Relaxed structures: PdAuCuSn2

Films of PdAuCuSn2 with (11-20) faces were cut to different thicknesses. Each has the bulk's composition, and bare surfaces. Indices refer to the conventional cell of the ordered crystal (P3m1). The in-plane lattice was held at the bulk's, and all atoms relaxed.

PdAuCuSn2 (P3m1), relaxed in PBEsol:
{"group": "P3m1", "cell": {"a": 4.447, "c": 10.897}, "sites": [["Au", "1c", "2/3", "1/3", 0.0181], ["Au", "1c", "2/3", "1/3", 0.4958], ["Cu", "1a", 0, 0, 0.3831], ["Cu", "1c", "2/3", "1/3", 0.2556], ["Pd", "1a", 0, 0, 0.8868], ["Pd", "1c", "2/3", "1/3", 0.7493], ["Sn", "1a", 0, 0, 0.1341], ["Sn", "1a", 0, 0, 0.6288], ["Sn", "1b", "1/3", "2/3", 0.3505], ["Sn", "1b", "1/3", "2/3", 0.8479]]}

The (11-20) surface of PdAuCuSn2 (P3m1), 4.4 Å film, relaxed in r2SCAN:
20
Lattice="10.9917 0 0 0 7.7446 0 0 0 15.2237" pbc="T T F"
Sn 7.098 1.064 6.243
Pd 1.282 3.987 6.337
Sn 1.546 1.12 6.388
Sn 4.084 4.081 6.436
Sn 9.478 4.098 6.407
Cu 6.856 3.952 6.475
Pd 2.764 6.432 6.922
Au 10.83 6.423 6.933
Au 5.567 6.329 6.97
Cu 8.199 6.4 6.988
Cu 8.199 2.528 8.236
Au 5.567 2.457 8.254
Pd 2.764 2.56 8.301
Au 10.83 2.55 8.29
Cu 6.856 0.08 8.749
Sn 4.084 0.208 8.788
Sn 9.478 0.226 8.817
Sn 1.546 4.992 8.836
Pd 1.282 0.114 8.887
Sn 7.098 4.937 8.98

The (11-20) surface of PdAuCuSn2 (P3m1), 4.4 Å film, relaxed in PBEsol:
20
Lattice="10.8971 0 0 0 7.7031 0 0 0 15.2237" pbc="T T F"
Sn 7.013 1.086 6.261
Pd 1.276 3.942 6.34
Sn 1.517 1.129 6.399
Cu 6.794 3.928 6.476
Sn 9.412 4.047 6.458
Sn 4.047 4.05 6.489
Au 5.524 6.32 6.909
Pd 2.726 6.395 6.877
Cu 8.137 6.36 6.941
Au 10.764 6.393 6.859
Pd 2.726 2.544 8.347
Au 5.524 2.469 8.315
Cu 8.137 2.508 8.283
Au 10.764 2.541 8.364
Cu 6.794 0.076 8.748
Sn 4.047 0.199 8.735
Sn 9.412 0.195 8.765
Sn 1.517 4.981 8.825
Pd 1.276 0.09 8.883
Sn 7.013 4.938 8.962

The (11-20) surface of PdAuCuSn2 (P3m1), 6.7 Å film, relaxed in r2SCAN:
30
Lattice="10.9917 0 0 0 7.7446 0 0 0 17.4474" pbc="T T F"
Sn 7.112 1.259 6.246
Sn 1.757 1.182 6.367
Pd 1.292 3.768 6.424
Sn 9.482 3.864 6.41
Cu 6.773 3.807 6.537
Sn 4.071 4.012 6.63
Au 10.778 6.284 6.767
Pd 2.743 6.428 6.784
Cu 8.202 6.595 6.762
Au 5.58 6.377 6.858
Pd 1.154 0.139 8.724
Sn 4.045 0.121 8.724
Cu 6.85 0.228 8.724
Sn 9.493 0.214 8.724
Pd 2.721 2.53 8.724
Cu 8.134 2.523 8.724
Au 5.519 2.604 8.724
Au 10.75 2.736 8.724
Sn 1.528 5.071 8.724
Sn 7.342 5.107 8.724
Au 5.58 6.377 10.589
Au 10.778 6.284 10.681
Pd 2.743 6.428 10.664
Cu 8.202 6.595 10.686
Sn 4.071 4.012 10.818
Cu 6.773 3.807 10.91
Pd 1.292 3.768 11.024
Sn 9.482 3.864 11.038
Sn 1.757 1.182 11.08
Sn 7.112 1.259 11.201

The (11-20) surface of PdAuCuSn2 (P3m1), 6.7 Å film, relaxed in PBEsol:
30
Lattice="10.8971 0 0 0 7.7031 0 0 0 17.4474" pbc="T T F"
Sn 6.983 1.244 6.266
Sn 1.708 1.178 6.366
Pd 1.279 3.765 6.428
Cu 6.723 3.815 6.505
Sn 9.408 3.857 6.471
Sn 4.04 3.989 6.653
Au 10.721 6.278 6.744
Pd 2.718 6.391 6.762
Au 5.532 6.374 6.833
Cu 8.142 6.523 6.751
Pd 1.177 0.128 8.724
Sn 4.008 0.114 8.724
Cu 6.801 0.209 8.724
Sn 9.424 0.167 8.724
Pd 2.7 2.527 8.724
Cu 8.087 2.494 8.724
Au 5.492 2.579 8.724
Au 10.695 2.673 8.724
Sn 1.517 5.052 8.724
Sn 7.222 5.07 8.724
Au 5.532 6.374 10.614
Au 10.721 6.278 10.703
Pd 2.718 6.391 10.685
Cu 8.142 6.523 10.696
Sn 4.04 3.989 10.794
Cu 6.723 3.815 10.943
Pd 1.279 3.765 11.019
Sn 9.408 3.857 10.976
Sn 1.708 1.178 11.082
Sn 6.983 1.244 11.182

The (11-20) surface of PdAuCuSn2 (P3m1), 8.9 Å film, relaxed in r2SCAN:
40
Lattice="10.9917 0 0 0 7.7446 0 0 0 19.6711" pbc="T T F"
Sn 7.048 1.122 6.201
Sn 1.649 1.202 6.291
Pd 1.25 3.807 6.474
Sn 9.469 3.984 6.481
Cu 6.753 3.673 6.603
Sn 4.046 3.985 6.56
Au 10.863 6.369 6.706
Pd 2.774 6.481 6.706
Au 5.564 6.304 6.813
Cu 8.238 6.507 6.766
Cu 6.827 0.096 8.642
Cu 8.139 2.445 8.551
Pd 1.242 0.126 8.725
Sn 4.069 0.111 8.71
Sn 9.538 0.077 8.728
Pd 2.749 2.611 8.7
Au 10.748 2.684 8.696
Sn 1.657 5.195 8.701
Sn 7.25 5.111 8.753
Au 5.539 2.648 8.851
Au 5.539 6.52 10.82
Sn 7.25 1.239 10.918
Sn 9.538 3.949 10.943
Pd 1.242 3.998 10.946
Sn 1.657 1.323 10.971
Sn 4.069 3.984 10.961
Cu 6.827 3.969 11.029
Pd 2.749 6.484 10.971
Au 10.748 6.556 10.975
Cu 8.139 6.317 11.12
Au 5.564 2.431 12.859
Cu 8.238 2.634 12.905
Au 10.863 2.497 12.965
Pd 2.774 2.609 12.965
Sn 4.046 0.113 13.112
Cu 6.753 7.546 13.068
Sn 9.469 0.112 13.19
Pd 1.25 7.679 13.197
Sn 1.649 5.074 13.381
Sn 7.048 4.995 13.47

The (11-20) surface of PdAuCuSn2 (P3m1), 8.9 Å film, relaxed in PBEsol:
40
Lattice="10.8971 0 0 0 7.7031 0 0 0 19.6711" pbc="T T F"
Sn 6.942 1.147 6.229
Sn 1.568 1.178 6.311
Pd 1.245 3.795 6.476
Sn 9.405 3.964 6.515
Cu 6.72 3.718 6.6
Sn 4.019 3.956 6.588
Pd 2.747 6.434 6.703
Au 10.787 6.355 6.687
Au 5.521 6.283 6.797
Cu 8.167 6.461 6.758
Cu 8.087 2.443 8.542
Cu 6.761 0.097 8.643
Sn 9.452 0.048 8.74
Pd 1.24 0.097 8.743
Sn 4.036 0.101 8.713
Pd 2.719 2.579 8.696
Au 10.69 2.631 8.702
Sn 1.642 5.154 8.704
Au 5.497 2.644 8.831
Sn 7.174 5.106 8.777
Au 5.497 6.496 10.84
Sn 7.174 1.254 10.894
Pd 1.24 3.949 10.928
Sn 9.452 3.9 10.931
Sn 1.642 1.303 10.967
Cu 6.761 3.948 11.028
Sn 4.036 3.953 10.958
Pd 2.719 6.43 10.975
Au 10.69 6.483 10.969
Cu 8.087 6.295 11.129
Au 5.521 2.432 12.874
Cu 8.167 2.61 12.913
Au 10.787 2.504 12.984
Pd 2.747 2.583 12.968
Sn 4.019 0.104 13.084
Cu 6.72 7.569 13.071
Sn 9.405 0.112 13.156
Pd 1.245 7.647 13.195
Sn 1.568 5.03 13.36
Sn 6.942 4.998 13.442
